Relaxed structures: Y4C5

In Y4C5, one Y atom in 16 (5-fold site) was replaced by Zr, La or Hf. All runs used one cell of 36 atoms, in which the atoms and the lattice relaxed.

Y4C5 (Pbam), relaxed in r2SCAN:
{"group": "Pbam", "cell": {"a": 6.593, "b": 11.968, "c": 3.671}, "sites": [["C", "2b", 0, 0, 0.5], ["C", "4g", 0.0995, 0.6561, 0], ["C", "4g", 0.1394, 0.7645, 0], ["Y", "4g", 0.2436, 0.9575, 0], ["Y", "4h", 0.1063, 0.1958, 0.5]]}

Y4C5 (Pbam), relaxed in PBEsol:
{"group": "Pbam", "cell": {"a": 6.513, "b": 11.879, "c": 3.624}, "sites": [["C", "2a", 0, 0, 0], ["C", "4h", 0.0966, 0.6561, 0.5], ["C", "4h", 0.1401, 0.7654, 0.5], ["Y", "4g", 0.1074, 0.1963, 0], ["Y", "4h", 0.245, 0.9579, 0.5]]}

Y4C5 (Pbam), relaxed in HSE06:
{"group": "Pbam", "cell": {"a": 6.574, "b": 11.945, "c": 3.663}, "sites": [["C", "2b", 0, 0, 0.5], ["C", "4g", 0.1006, 0.6569, 0], ["C", "4g", 0.14, 0.7649, 0], ["Y", "4g", 0.2429, 0.9578, 0], ["Y", "4h", 0.1053, 0.1952, 0.5]]}

Y4C5 (Pbam), relaxed in HISS:
{"group": "Pbam", "cell": {"a": 6.572, "b": 11.934, "c": 3.665}, "sites": [["C", "2a", 0, 0, 0], ["C", "4h", 0.1019, 0.6574, 0.5], ["C", "4h", 0.1402, 0.7645, 0.5], ["Y", "4g", 0.1045, 0.195, 0], ["Y", "4h", 0.2425, 0.958, 0.5]]}

Zr substituting for Y (5-fold site) in Y4C5 (Pbam), 1 in 16, relaxed in r2SCAN (doubtful: the cells may differ in a second way, such as a distortion that only some of them made, so their differences needn't come from the stated change):
36
Lattice="0 0 7.3319 6.5663 0.0102 3.666 0.0185 11.8379 0" pbc="T T T"
C 2.43 1.678 1.833
C 2.44 3.02 1.833
Y 1.767 5.418 1.833
C 0.811 7.782 1.833
C 0.919 9.118 1.833
Zr 1.469 11.333 1.833
Y 0.732 2.306 3.66
Y 4.012 3.608 3.652
C 3.411 5.92 3.659
Y 2.577 8.281 3.669
Y 5.886 9.509 3.684
C 6.536 11.804 3.736
Y 4.885 0.543 5.499
C 2.528 1.795 5.499
C 5.629 2.858 5.499
C 2.436 3.115 5.499
C 6.146 4.071 5.499
Y 1.755 5.421 5.499
Y 4.97 6.47 5.499
C 0.778 7.702 5.499
C 4.254 8.76 5.499
C 0.876 9.028 5.499
C 3.758 9.989 5.499
Y 1.582 11.323 5.499
Y 0.732 2.306 7.338
Y 4.012 3.608 7.346
C 3.411 5.92 7.339
Y 2.577 8.281 7.329
Y 5.886 9.509 7.313
C 6.536 11.804 7.262
Y 4.899 0.523 9.165
C 5.636 2.811 9.165
C 6.098 4.057 9.165
Y 4.955 6.5 9.165
C 4.206 8.884 9.165
C 3.577 10.055 9.165

Zr substituting for Y (5-fold site) in Y4C5 (Pbam), 1 in 16, relaxed in PBEsol (doubtful: the cells may differ in a second way, such as a distortion that only some of them made, so their differences needn't come from the stated change):
36
Lattice="0 0 7.2425 6.4925 0.0094 3.6212 0.0171 11.7504 0" pbc="T T T"
C 2.418 1.671 1.811
C 2.403 3.017 1.811
Y 1.742 5.38 1.811
C 0.784 7.725 1.811
C 0.919 9.062 1.811
Zr 1.46 11.256 1.811
Y 0.724 2.295 3.616
Y 3.971 3.573 3.611
C 3.366 5.88 3.616
Y 2.546 8.221 3.625
Y 5.814 9.432 3.64
C 6.468 11.72 3.687
Y 4.823 0.529 5.432
C 2.519 1.787 5.432
C 5.56 2.816 5.432
C 2.394 3.109 5.432
C 6.078 4.037 5.432
Y 1.728 5.387 5.432
Y 4.926 6.411 5.432
C 0.754 7.649 5.432
C 4.211 8.677 5.432
C 0.875 8.976 5.432
C 3.715 9.913 5.432
Y 1.571 11.246 5.432
Y 0.724 2.295 7.248
C 3.366 5.88 7.248
Y 2.546 8.221 7.239
Y 5.814 9.432 7.224
C 6.468 11.72 7.177
Y 3.971 3.573 7.253
Y 4.838 0.506 9.053
C 5.565 2.776 9.053
C 6.03 4.028 9.053
Y 4.907 6.446 9.053
C 4.165 8.809 9.053
C 3.518 9.979 9.053

Zr substituting for Y (5-fold site) in Y4C5 (Pbam), 1 in 16, relaxed in HSE06 (doubtful: the cells may differ in a second way, such as a distortion that only some of them made, so their differences needn't come from the stated change):
36
Lattice="0 0 7.3104 6.5482 0.0086 3.6552 0.0156 11.8122 0" pbc="T T T"
C 2.417 1.681 1.828
C 2.423 3.019 1.828
Y 1.761 5.408 1.828
C 0.813 7.773 1.828
C 0.923 9.103 1.828
Zr 1.464 11.313 1.828
Y 0.724 2.294 3.648
Y 3.989 3.602 3.637
C 3.4 5.906 3.649
Y 2.573 8.257 3.658
Y 5.881 9.489 3.675
C 6.516 11.776 3.727
Y 4.875 0.536 5.483
C 2.515 1.796 5.483
C 5.607 2.85 5.483
C 2.425 3.109 5.483
C 6.122 4.054 5.483
Y 1.751 5.412 5.483
Y 4.95 6.453 5.483
C 0.78 7.691 5.483
C 4.246 8.742 5.483
C 0.877 9.009 5.483
C 3.744 9.96 5.483
Y 1.576 11.299 5.483
C 6.516 11.776 7.239
Y 0.724 2.294 7.318
Y 3.989 3.602 7.328
C 3.4 5.906 7.317
Y 2.573 8.257 7.307
Y 5.881 9.489 7.291
Y 4.892 0.517 9.138
C 5.619 2.802 9.138
C 6.079 4.04 9.138
Y 4.935 6.483 9.138
C 4.193 8.869 9.138
C 3.56 10.028 9.138

Zr substituting for Y (5-fold site) in Y4C5 (Pbam), 1 in 16, relaxed in HISS (doubtful: the cells may differ in a second way, such as a distortion that only some of them made, so their differences needn't come from the stated change):
36
Lattice="0 0 7.3132 6.5449 0.0075 3.6566 0.0137 11.7966 0" pbc="T T T"
C 2.412 1.687 1.828
C 2.417 3.015 1.828
Y 1.759 5.403 1.828
C 0.814 7.771 1.828
C 0.924 9.091 1.828
Zr 1.46 11.299 1.828
Y 0.721 2.288 3.649
Y 3.977 3.595 3.636
C 3.398 5.896 3.65
Y 2.572 8.242 3.659
Y 5.885 9.474 3.677
C 6.511 11.759 3.729
Y 4.875 0.53 5.485
C 2.509 1.798 5.485
C 5.6 2.853 5.485
C 2.423 3.099 5.485
C 6.112 4.044 5.485
Y 1.751 5.405 5.485
Y 4.942 6.441 5.485
C 0.788 7.685 5.485
C 4.24 8.737 5.485
C 0.875 8.995 5.485
C 3.749 9.944 5.485
Y 1.572 11.284 5.485
C 6.511 11.759 7.241
Y 0.721 2.288 7.321
Y 3.977 3.595 7.334
C 3.398 5.896 7.32
Y 2.572 8.242 7.311
Y 5.885 9.474 7.293
Y 4.895 0.512 9.142
C 5.616 2.802 9.142
C 6.069 4.029 9.142
Y 4.929 6.47 9.142
C 4.192 8.864 9.142
C 3.562 10.01 9.142

La substituting for Y (5-fold site) in Y4C5 (Pbam), 1 in 16, relaxed in r2SCAN (doubtful: the cells may differ in a second way, such as a distortion that only some of them made, so their differences needn't come from the stated change):
36
Lattice="0 0 7.3711 6.628 0.0055 3.6855 0.01 12.0091 0" pbc="T T T"
C 2.945 1.972 1.843
C 2.355 3.149 1.843
Y 1.626 5.458 1.843
C 0.415 7.815 1.843
C 0.945 9.022 1.843
La 1.787 11.458 1.843
C 0.088 0.031 3.702
Y 0.706 2.361 3.697
Y 4.034 3.658 3.686
C 3.196 6.016 3.678
Y 2.598 8.323 3.7
Y 5.913 9.655 3.691
Y 5.075 0.517 5.528
C 2.819 1.885 5.528
C 5.752 2.857 5.528
C 2.366 3.127 5.528
C 5.826 4.184 5.528
Y 1.638 5.453 5.528
Y 4.848 6.507 5.528
C 0.493 7.887 5.528
C 4.183 8.862 5.528
C 0.943 9.132 5.528
C 4.108 10.19 5.528
Y 1.657 11.464 5.528
C 0.088 0.031 7.355
Y 0.706 2.361 7.36
Y 4.034 3.658 7.37
C 3.196 6.016 7.379
Y 2.598 8.323 7.357
Y 5.913 9.655 7.366
Y 5.102 0.539 9.214
C 5.759 2.886 9.214
C 5.832 4.215 9.214
Y 4.864 6.514 9.214
C 4.191 8.872 9.214
C 4.247 10.193 9.214

La substituting for Y (5-fold site) in Y4C5 (Pbam), 1 in 16, relaxed in PBEsol (doubtful: the cells may differ in a second way, such as a distortion that only some of them made, so their differences needn't come from the stated change):
36
Lattice="0 0 7.2748 6.5514 0.0034 3.6374 0.0062 11.9166 0" pbc="T T T"
C 2.915 1.962 1.819
C 2.315 3.142 1.819
Y 1.597 5.428 1.819
C 0.41 7.762 1.819
C 0.943 8.976 1.819
La 1.77 11.385 1.819
Y 0.7 2.353 3.648
Y 3.985 3.621 3.639
C 3.166 5.966 3.63
Y 2.565 8.271 3.65
Y 5.843 9.573 3.643
C 0.078 0.026 3.651
Y 5.003 0.506 5.456
C 2.783 1.869 5.456
C 5.669 2.817 5.456
C 2.328 3.12 5.456
C 5.778 4.145 5.456
Y 1.611 5.421 5.456
Y 4.799 6.451 5.456
C 0.483 7.826 5.456
C 4.15 8.774 5.456
C 0.938 9.076 5.456
C 4.034 10.102 5.456
Y 1.642 11.386 5.456
C 0.078 0.026 7.262
Y 0.7 2.353 7.264
Y 3.985 3.621 7.273
C 3.166 5.966 7.283
Y 2.565 8.271 7.263
Y 5.843 9.573 7.269
Y 5.03 0.525 9.094
C 5.673 2.842 9.094
C 5.785 4.171 9.094
Y 4.816 6.456 9.094
C 4.159 8.777 9.094
C 4.177 10.103 9.094

La substituting for Y (5-fold site) in Y4C5 (Pbam), 1 in 16, relaxed in HSE06 (doubtful: the cells may differ in a second way, such as a distortion that only some of them made, so their differences needn't come from the stated change):
36
Lattice="0 0 7.3554 6.6097 0.0038 3.6777 0.0071 11.9865 0" pbc="T T T"
C 2.928 1.971 1.839
C 2.346 3.143 1.839
Y 1.628 5.452 1.839
C 0.42 7.809 1.839
C 0.942 9.01 1.839
La 1.77 11.443 1.839
C 0.084 0.03 3.696
Y 0.691 2.352 3.689
Y 4.018 3.659 3.678
C 3.189 6.004 3.671
Y 2.602 8.305 3.691
Y 5.901 9.646 3.683
Y 5.058 0.512 5.517
C 2.809 1.889 5.517
C 5.729 2.848 5.517
C 2.354 3.122 5.517
C 5.806 4.166 5.517
Y 1.639 5.446 5.517
Y 4.835 6.491 5.517
C 0.495 7.877 5.517
C 4.177 8.84 5.517
C 0.941 9.114 5.517
C 4.102 10.16 5.517
Y 1.642 11.445 5.517
C 0.084 0.03 7.337
Y 0.691 2.352 7.344
Y 2.602 8.305 7.342
Y 5.901 9.646 7.35
Y 4.018 3.659 7.355
C 3.189 6.004 7.362
Y 5.085 0.534 9.194
C 5.735 2.874 9.194
C 5.807 4.196 9.194
Y 4.851 6.496 9.194
C 4.189 8.845 9.194
C 4.226 10.159 9.194

Hf substituting for Y (5-fold site) in Y4C5 (Pbam), 1 in 16, relaxed in r2SCAN (doubtful: the cells may differ in a second way, such as a distortion that only some of them made, so their differences needn't come from the stated change):
36
Lattice="0 0 7.3296 6.5632 0.0134 3.6648 0.0242 11.8096 0" pbc="T T T"
C 2.413 1.638 1.832
C 2.448 2.983 1.832
Y 1.771 5.405 1.832
C 0.824 7.775 1.832
C 0.926 9.115 1.832
Hf 1.455 11.308 1.832
Y 0.734 2.301 3.66
Y 4.015 3.599 3.65
C 3.414 5.909 3.656
Y 2.579 8.267 3.67
Y 5.892 9.483 3.687
C 6.554 11.771 3.746
Y 4.886 0.544 5.497
C 2.534 1.79 5.497
C 5.629 2.855 5.497
C 2.438 3.11 5.497
C 6.159 4.062 5.497
Y 1.756 5.41 5.497
Y 4.975 6.455 5.497
C 0.775 7.684 5.497
C 4.259 8.738 5.497
C 0.881 9.009 5.497
C 3.765 9.968 5.497
Y 1.594 11.295 5.497
C 6.554 11.771 7.248
Y 0.734 2.301 7.334
Y 4.015 3.599 7.344
C 3.414 5.909 7.338
Y 2.579 8.267 7.325
Y 5.892 9.483 7.308
Y 4.9 0.517 9.162
C 5.634 2.801 9.162
C 6.095 4.048 9.162
Y 4.953 6.497 9.162
C 4.195 8.91 9.162
C 3.521 10.06 9.162

Hf substituting for Y (5-fold site) in Y4C5 (Pbam), 1 in 16, relaxed in PBEsol (doubtful: the cells may differ in a second way, such as a distortion that only some of them made, so their differences needn't come from the stated change):
36
Lattice="0 0 7.2411 6.4902 0.0121 3.6206 0.0218 11.7249 0" pbc="T T T"
C 2.401 1.635 1.81
C 2.411 2.982 1.81
Y 1.747 5.366 1.81
C 0.798 7.718 1.81
C 0.925 9.058 1.81
Hf 1.446 11.234 1.81
Y 0.727 2.291 3.616
Y 3.974 3.565 3.61
C 3.369 5.869 3.614
Y 2.548 8.209 3.626
Y 5.819 9.409 3.642
C 6.483 11.691 3.695
Y 4.825 0.529 5.431
C 2.523 1.782 5.431
C 5.56 2.812 5.431
C 2.396 3.104 5.431
C 6.089 4.029 5.431
Y 1.729 5.376 5.431
Y 4.931 6.397 5.431
C 0.751 7.632 5.431
C 4.217 8.657 5.431
C 0.879 8.959 5.431
C 3.72 9.893 5.431
Y 1.581 11.221 5.431
Y 0.727 2.291 7.246
C 3.369 5.869 7.248
Y 2.548 8.209 7.236
Y 5.819 9.409 7.22
C 6.483 11.691 7.167
Y 3.974 3.565 7.252
Y 4.839 0.5 9.051
C 5.563 2.768 9.051
C 6.028 4.02 9.051
Y 4.905 6.444 9.051
C 4.155 8.831 9.051
C 3.471 9.983 9.051

Hf substituting for Y (5-fold site) in Y4C5 (Pbam), 1 in 16, relaxed in HSE06 (doubtful: the cells may differ in a second way, such as a distortion that only some of them made, so their differences needn't come from the stated change):
36
Lattice="0 0 7.3086 6.5458 0.012 3.6543 0.0217 11.7909 0" pbc="T T T"
C 2.402 1.649 1.827
C 2.432 2.989 1.827
Y 1.766 5.397 1.827
C 0.827 7.767 1.827
C 0.929 9.099 1.827
Hf 1.452 11.295 1.827
Y 0.727 2.291 3.648
Y 3.992 3.596 3.636
C 3.404 5.898 3.647
Y 2.575 8.246 3.659
Y 5.886 9.47 3.675
C 6.529 11.753 3.733
Y 4.876 0.538 5.481
C 2.516 1.792 5.481
C 5.608 2.848 5.481
C 2.427 3.105 5.481
C 6.132 4.048 5.481
Y 1.753 5.403 5.481
Y 4.955 6.441 5.481
C 0.78 7.677 5.481
C 4.251 8.726 5.481
C 0.882 8.996 5.481
C 3.75 9.944 5.481
Y 1.586 11.279 5.481
C 6.529 11.753 7.23
Y 0.727 2.291 7.315
Y 3.992 3.596 7.327
C 3.404 5.898 7.316
Y 2.575 8.246 7.304
Y 5.886 9.47 7.288
Y 4.894 0.514 9.136
C 5.618 2.797 9.136
C 6.081 4.034 9.136
Y 4.935 6.482 9.136
C 4.184 8.89 9.136
C 3.519 10.034 9.136
